Relaxed structures: Y2ScIn3Se6

Films of Y2ScIn3Se6 with (010) faces were cut to different thicknesses. Each has the bulk's composition, and bare surfaces. Indices refer to the conventional cell of the ordered crystal (C2/m). On the hexagonal axes of the simpler crystal in which Sc and Y aren't told apart, (010) is of the type {11-20}. The in-plane lattice was held at the bulk's, and all atoms relaxed.

The (010) surface of Y2ScIn3Se6 (C2/m), 6.0 Å film, relaxed in HSE06:
12
Lattice="8.0648 0.0005 0 -2.0504 6.7461 0 0 0 17.0911" pbc="T T F"
In 3.007 3.373 6.383
Se 5.999 1.745 6.552
Se 0.016 5.001 6.552
Y 0 0 6.755
In 4.032 0 8.546
Se 1.25 1.75 8.546
Sc -1.025 3.373 8.546
Se 4.764 4.997 8.546
Y 0 0 10.337
Se 5.999 1.745 10.539
Se 0.016 5.001 10.539
In 3.007 3.373 10.708

The (010) surface of Y2ScIn3Se6 (C2/m), 6.0 Å film, relaxed in PBEsol:
12
Lattice="7.9152 0 0 -2.0127 6.6241 0 0 0 17.0911" pbc="T T F"
In 2.951 3.312 6.455
Se 5.832 1.718 6.587
Se 0.07 4.906 6.587
Y 0 0 6.755
In 3.958 0 8.546
Se 1.258 1.707 8.546
Sc -1.006 3.312 8.546
Se 4.645 4.917 8.546
Y 0 0 10.336
Se 5.832 1.718 10.504
Se 0.07 4.906 10.504
In 2.951 3.312 10.637

The (010) surface of Y2ScIn3Se6 (C2/m), 6.0 Å film, relaxed in r2SCAN:
12
Lattice="8.0397 -0.0067 0 -2.0499 6.7456 0 0 0 17.0911" pbc="T T F"
In 2.995 3.369 6.409
Se 5.962 1.736 6.559
Se 0.028 5.003 6.559
Y 0 0 6.745
In 4.02 -0.003 8.546
Se 1.258 1.75 8.546
Sc -1.025 3.373 8.546
Se 4.732 4.989 8.546
Y 0 0 10.346
Se 5.962 1.736 10.532
Se 0.028 5.003 10.532
In 2.995 3.369 10.682

The (010) surface of Y2ScIn3Se6 (C2/m), 12.0 Å film, relaxed in HSE06:
24
Lattice="8.0648 0.0005 0 -2.0504 6.7461 0 0 0 23.079" pbc="T T F"
Se 5.957 1.727 6.47
In 3.007 3.373 6.463
Se 0.057 5.02 6.47
Y 0 0 6.792
In 4.032 0 8.236
Sc -1.025 3.373 8.313
Se 1.207 1.727 8.506
Se 4.807 5.019 8.506
Se 5.902 1.839 10.407
Se 0.112 4.907 10.407
Y 0 0 10.636
In 3.007 3.373 10.795
In 4.032 0 12.284
Y -1.025 3.373 12.443
Se 1.137 1.534 12.672
Se 4.877 5.212 12.672
Se 5.832 1.646 14.573
Se 0.182 5.1 14.573
Sc 0 0 14.766
In 3.007 3.373 14.843
Y -1.025 3.373 16.287
In 4.032 0 16.616
Se 1.082 1.647 16.609
Se 4.932 5.1 16.609

The (010) surface of Y2ScIn3Se6 (C2/m), 12.0 Å film, relaxed in PBEsol:
24
Lattice="7.9152 0 0 -2.0127 6.6241 0 0 0 23.079" pbc="T T F"
Se 5.797 1.702 6.564
In 2.951 3.312 6.577
Se 0.105 4.922 6.564
Y 0 0 6.842
In 3.958 0 8.316
Sc -1.006 3.312 8.386
Se 1.222 1.69 8.562
Se 4.68 4.934 8.562
Se 5.742 1.794 10.431
Se 0.16 4.83 10.431
Y 0 0 10.644
In 2.951 3.312 10.795
In 3.958 0 12.284
Y -1.006 3.312 12.435
Se 1.167 1.518 12.648
Se 4.736 5.106 12.648
Se 5.687 1.622 14.517
Se 0.216 5.002 14.517
Sc 0 0 14.693
In 2.951 3.312 14.763
Y -1.006 3.312 16.237
In 3.958 0 16.502
Se 1.111 1.61 16.515
Se 4.791 5.014 16.515

The (010) surface of Y2ScIn3Se6 (C2/m), 12.0 Å film, relaxed in r2SCAN:
24
Lattice="8.0397 -0.0067 0 -2.0499 6.7456 0 0 0 23.079" pbc="T T F"
Se 5.918 1.718 6.482
In 2.995 3.369 6.485
Se 0.072 5.021 6.482
Y 0 0 6.774
In 4.02 -0.003 8.242
Sc -1.025 3.373 8.314
Se 1.213 1.725 8.497
Se 4.777 5.014 8.497
Se 5.871 1.83 10.415
Se 0.119 4.909 10.415
Y 0 0 10.631
In 2.995 3.369 10.792
In 4.02 -0.003 12.287
Y -1.025 3.373 12.448
Se 1.144 1.536 12.664
Se 4.846 5.203 12.664
Se 5.802 1.641 14.582
Se 0.188 5.098 14.582
Sc 0 0 14.765
In 2.995 3.369 14.837
Y -1.025 3.373 16.305
In 4.02 -0.003 16.594
Se 1.097 1.648 16.597
Se 4.893 5.091 16.597

The (010) surface of Y2ScIn3Se6 (C2/m), 18.0 Å film, relaxed in HSE06:
36
Lattice="8.0648 0.0005 0 -2.0504 6.7461 0 0 0 29.0669" pbc="T T F"
Se 5.958 1.728 6.422
In 3.007 3.373 6.371
Se 0.057 5.019 6.422
Y 0 0 6.719
In 4.032 0 8.213
Sc -1.025 3.373 8.289
Se 1.21 1.724 8.441
Se 4.804 5.023 8.441
Se 5.913 1.845 10.368
Se 0.101 4.902 10.368
Y 0 0 10.544
In 3.007 3.373 10.599
In 4.032 0 12.371
Y -1.025 3.373 12.487
Se 1.172 1.535 12.589
Se 4.842 5.211 12.589
Sc 0 0 14.533
Se 5.89 1.699 14.533
In 3.007 3.373 14.533
Se 0.125 5.048 14.533
Se 1.172 1.535 16.478
Se 4.842 5.211 16.478
Y -1.025 3.373 16.58
In 4.032 0 16.696
Y 0 0 18.523
In 3.007 3.373 18.468
Se 5.913 1.845 18.699
Se 0.101 4.902 18.699
Se 1.21 1.724 20.626
Se 4.804 5.023 20.626
Sc -1.025 3.373 20.778
In 4.032 0 20.854
Y 0 0 22.348
Se 5.958 1.728 22.645
Se 0.057 5.019 22.645
In 3.007 3.373 22.695

The (010) surface of Y2ScIn3Se6 (C2/m), 18.0 Å film, relaxed in PBEsol:
36
Lattice="7.9152 0 0 -2.0127 6.6241 0 0 0 29.0669" pbc="T T F"
In 2.951 3.312 6.548
Se 5.799 1.703 6.57
Se 0.104 4.921 6.57
Y 0 0 6.825
In 3.958 0 8.346
Sc -1.006 3.312 8.414
Se 1.224 1.687 8.553
Se 4.679 4.937 8.553
Se 5.752 1.799 10.447
Se 0.15 4.825 10.447
Y 0 0 10.609
In 2.951 3.312 10.677
In 3.958 0 12.41
Y -1.006 3.312 12.528
Se 1.194 1.521 12.624
Se 4.708 5.103 12.624
Sc 0 0 14.533
Se 5.73 1.652 14.533
In 2.951 3.312 14.533
Se 0.172 4.972 14.533
Se 1.194 1.521 16.443
Se 4.708 5.103 16.443
Y -1.006 3.312 16.539
In 3.958 0 16.657
In 2.951 3.312 18.39
Y 0 0 18.458
Se 5.752 1.799 18.62
Se 0.15 4.825 18.62
Se 1.224 1.687 20.514
Se 4.679 4.937 20.514
In 3.958 0 20.721
Sc -1.006 3.312 20.653
Y 0 0 22.242
Se 5.799 1.703 22.497
In 2.951 3.312 22.519
Se 0.104 4.921 22.497

The (010) surface of Y2ScIn3Se6 (C2/m), 18.0 Å film, relaxed in r2SCAN:
36
Lattice="8.0397 -0.0067 0 -2.0499 6.7456 0 0 0 29.0669" pbc="T T F"
Se 5.919 1.719 6.434
In 2.995 3.369 6.396
Se 0.07 5.02 6.434
Y 0 0 6.703
In 4.02 -0.003 8.219
Sc -1.025 3.373 8.291
Se 1.216 1.722 8.435
Se 4.773 5.017 8.435
Se 5.882 1.835 10.373
Se 0.108 4.904 10.373
Y 0 0 10.541
In 2.995 3.369 10.596
In 4.02 -0.003 12.379
Y -1.025 3.373 12.487
Se 1.178 1.537 12.587
Se 4.812 5.202 12.587
Sc 0 0 14.533
Se 5.857 1.69 14.533
In 2.995 3.369 14.533
Se 0.132 5.049 14.533
Se 1.178 1.537 16.48
Se 4.812 5.202 16.48
Y -1.025 3.373 16.58
In 4.02 -0.003 16.688
Y 0 0 18.526
In 2.995 3.369 18.471
Se 5.882 1.835 18.694
Se 0.108 4.904 18.694
Se 1.216 1.722 20.632
Se 4.773 5.017 20.632
In 4.02 -0.003 20.848
Sc -1.025 3.373 20.776
Y 0 0 22.364
Se 5.919 1.719 22.633
Se 0.07 5.02 22.633
In 2.995 3.369 22.671
